Relaxed structures: PdNiAu2Sn4

Biaxial strain was applied to PdNiAu2Sn4 in the (0001) plane. Positive strain is tensile. The atoms and the rest of the lattice relaxed, so that the only stress is the imposed one.

PdNiAu2Sn4 (P-3m1), -1.2% biaxial strain in the (0001) plane, relaxed in PBEsol (Quantum ESPRESSO):
{"group": "P-3m1", "cell": {"a": 4.079, "c": 10.975}, "sites": [["Au", "2c", 0, 0, 0.2593], ["Ni", "1b", 0, 0, 0.5], ["Pd", "1a", 0, 0, 0], ["Sn", "2d", "1/3", "2/3", 0.1224], ["Sn", "2d", "1/3", "2/3", 0.6029]]}

PdNiAu2Sn4 (P-3m1), +1.2% biaxial strain in the (0001) plane, relaxed in PBEsol (Quantum ESPRESSO):
{"group": "P-3m1", "cell": {"a": 4.178, "c": 10.723}, "sites": [["Au", "2c", 0, 0, 0.2587], ["Ni", "1b", 0, 0, 0.5], ["Pd", "1a", 0, 0, 0], ["Sn", "2d", "1/3", "2/3", 0.121], ["Sn", "2d", "1/3", "2/3", 0.6031]]}

PdNiAu2Sn4 (P-3m1), +2.4% biaxial strain in the (0001) plane, relaxed in PBEsol (Quantum ESPRESSO):
{"group": "P-3m1", "cell": {"a": 4.227, "c": 10.608}, "sites": [["Au", "2c", 0, 0, 0.2584], ["Ni", "1b", 0, 0, 0.5], ["Pd", "1a", 0, 0, 0], ["Sn", "2d", "1/3", "2/3", 0.1203], ["Sn", "2d", "1/3", "2/3", 0.6031]]}

PdNiAu2Sn4 (P-3m1), +2.4% biaxial strain in the (0001) plane, other dimensions held, relaxed in PBEsol (Quantum ESPRESSO):
{"group": "P-3m1", "cell": {"a": 4.227, "c": 10.85}, "sites": [["Au", "2c", 0, 0, 0.2588], ["Ni", "1b", 0, 0, 0.5], ["Pd", "1a", 0, 0, 0], ["Sn", "2d", "1/3", "2/3", 0.1204], ["Sn", "2d", "1/3", "2/3", 0.6031]]}
